Computed properties of ZnInF6 (R-3)

The starting structure is a calculated one from the Alexandria database (agm002149055).

r2SCAN: meta-GGA DFT (our DFT code), gave the structure
HSE06: hybrid DFT (our DFT code), relaxed for itself
PBEsol: plane-wave DFT (our DFT code), relaxed for itself
PET-MAD-S 1.6: machine-learned potential, relaxed for itself

Computing times, on virtual CPUs of a shared AMD EPYC server
Method | k-points | One run
r2SCAN (our DFT code) | 9×9×9 | 66 s on 1 CPU
PBEsol (our DFT code) | 9×9×9 | 50 s on 1 CPU
TM (VASP) | 9×9×9 | not given
r2SCAN+D3(BJ) (our DFT code) | 9×9×9 | 35 s on 1 CPU
HSE06 (our DFT code) | 7×7×7 | 73 s on 4 CPUs
PET-MAD-S 1.6 | n/a | under 1 s on 1 CPU
One run is the wall time to compute the 8-atom cell from scratch, at fixed geometry with those k-points, plus any analysis of its bands, orbitals and charges, which differs between methods.

HSE06 tends to make a metal's bands too wide and its moments too large, so a GGA is often nearer to measurement. The density of states is a broadened average over interpolated bands, and can be 20% or more from the value at the Fermi level itself. The k-mesh alone can make changes of about 3% in the density of states, so its trend here is hardly resolved.

Trigonal, R-3 (No. 148, hexagonal axes), with a = 5.166 Å, c = 13.887 Å
F 18f (0.0324, 0.3191, 0.0809)
Zn 3a (0, 0, 0)
In 3b (0, 0, 1/2)

Property | Method and value
Formation energy (eV/atom) | r2SCAN gives −2.286, HSE06 gives −2.041, PBEsol gives −2.033, PET-MAD-S 1.6 gives −2.316
Volume per atom (Å³) | r2SCAN gives 13.37, HSE06 gives 15.30, PBEsol gives 13.82, PET-MAD-S 1.6 gives 12.89
Bulk modulus (GPa) | PBEsol gives 17, PET-MAD-S 1.6 gives 28
Density of states at E_F (states/eV per atom) | r2SCAN gives 0.86, HSE06 gives 0.36, PBEsol gives 0.95
Shear modulus (GPa) | PBEsol gives 20, PET-MAD-S 1.6 gives 24
Debye temperature from elasticity (K) | PBEsol gives 286, PET-MAD-S 1.6 gives 316
Highest phonon at Γ (cm⁻¹) | r2SCAN gives 549, HSE06 gives 563, PBEsol gives 537, PET-MAD-S 1.6 gives 529

It has no band gap in r2SCAN, and the states at the Fermi level are mainly F p and Zn d. It has none in HSE06 either.

At 0 K, r2SCAN finds no imaginary vibration at the zone centre.